Relaxed structures: Cd2HfSnO6

In Cd2HfSnO6, every Sn atom was replaced by Ti, Zr or Pb. Each began in the structure of Cd2HfSnO6, and the atoms and the lattice relaxed within its symmetry.

Cd2HfPbO6 (I4/m), held on the lattice of Cd2HfSnO6, relaxed in PBE (VASP):
{"group": "I4/m", "cell": {"a": 5.677, "c": 8.037}, "sites": [["Cd", "4d", 0, 0.5, 0.25], ["Hf", "2b", 0, 0, 0.5], ["O", "4e", 0, 0, 0.2538], ["O", "8h", 0.157, 0.6693, 0.5], ["Pb", "2a", 0, 0, 0]]}
